Relaxed structures: AuSn

One point defect at a time was put into AuSn: Sn vacancy; Au vacancy; Sn-on-Au antisite. The perfect cell has 32 atoms. Its lattice was held, and the atoms relaxed.

A neutral Sn-on-Au antisite in AuSn (P63/mmc), 32-atom cell, relaxed in PBEsol (VASP):
{"group": "P-3m1", "cell": {"a": 8.672, "c": 11.077}, "sites": [["Au", "1b", 0, 0, 0.5], ["Au", "2c", 0, 0, 0.2503], ["Au", "3e", 0, 0.5, 0], ["Au", "3f", 0, 0.5, 0.5], ["Au", "6i", 0.0047, 0.5023, 0.2514], ["Sn", "1a", 0, 0, 0], ["Sn", "2d", "1/3", "2/3", 0.1237], ["Sn", "2d", "1/3", "2/3", 0.6231], ["Sn", "6i", 0.1662, 0.3324, 0.3757], ["Sn", "6i", 0.1733, 0.3466, 0.8673]]}
